Relaxed structures: Sc5InN6

In Sc5InN6, a fraction x of the Sc atoms was replaced by Al. Every composition used one cell of 12 atoms with 5 of these sites, and the atoms and the lattice relaxed.

Sc4AlInN6 (Cm), relaxed in PBE (Quantum ESPRESSO):
{"group": "Cm", "cell": {"a": 16.437, "b": 3.167, "c": 5.499, "beta": 109.21}, "sites": [["Al", "2a", 0.3317, 0, 0.6676], ["In", "2a", 0.4995, 0, 0.5008], ["N", "2a", 0.0857, 0.5, 0.9252], ["N", "2a", 0.0869, 0, 0.4149], ["N", "2a", 0.2524, 0, 0.2554], ["N", "2a", 0.2537, 0.5, 0.7463], ["N", "2a", 0.4062, 0.5, 0.5917], ["N", "2a", 0.4127, 0, 0.0633], ["Sc", "2a", 0.1689, 0.5, 0.3355], ["Sc", "2a", 0.1699, 0, 0.8348], ["Sc", "2a", 0.3341, 0.5, 0.1695], ["Sc", "2a", 0.4983, 0.5, 0.9949]]}

Sc2Al3InN6 (Cm), relaxed in PBE (Quantum ESPRESSO):
{"group": "Cm", "cell": {"a": 15.948, "b": 3.077, "c": 5.392, "beta": 109.45}, "sites": [["Al", "2a", 0.0033, 0, 0.0051], ["Al", "2a", 0.1666, 0.5, 0.3278], ["Al", "2a", 0.3287, 0.5, 0.142], ["In", "2a", 0.4995, 0, 0.497], ["N", "2a", 0.0813, 0.5, 0.9448], ["N", "2a", 0.0899, 0, 0.3879], ["N", "2a", 0.2472, 0.5, 0.7483], ["N", "2a", 0.2527, 0, 0.2441], ["N", "2a", 0.4107, 0, 0.0881], ["N", "2a", 0.4207, 0.5, 0.6177], ["Sc", "2a", 0.165, 0, 0.8345], ["Sc", "2a", 0.3345, 0, 0.6628]]}

ScAl4InN6 (Cm), relaxed in PBE (Quantum ESPRESSO):
{"group": "Cm", "cell": {"a": 15.709, "b": 3.026, "c": 5.27, "beta": 109.46}, "sites": [["Al", "2a", 0.1695, 0, 0.8378], ["Al", "2a", 0.3302, 0.5, 0.1577], ["Al", "2a", 0.3342, 0, 0.6754], ["Al", "2a", 0.4984, 0.5, 0.9958], ["In", "2a", 0.4973, 0, 0.4973], ["N", "2a", 0.0838, 0.5, 0.9214], ["N", "2a", 0.0872, 0, 0.4149], ["N", "2a", 0.2513, 0.5, 0.7682], ["N", "2a", 0.2573, 0, 0.2395], ["N", "2a", 0.4058, 0.5, 0.5946], ["N", "2a", 0.4145, 0, 0.0624], ["Sc", "2a", 0.1706, 0.5, 0.335]]}

Al5InN6 (C2/m), relaxed in PBE (Quantum ESPRESSO):
{"group": "C2/m", "cell": {"a": 15.441, "b": 2.959, "c": 5.155, "beta": 109.41}, "sites": [["Al", "2a", 0, 0, 0], ["Al", "4i", 0.1694, 0.5, 0.3328], ["Al", "4i", 0.1697, 0, 0.8388], ["In", "2d", 0, 0.5, 0.5], ["N", "4i", 0.087, 0.5, 0.9356], ["N", "4i", 0.0938, 0, 0.4105], ["N", "4i", 0.2488, 0.5, 0.7537]]}
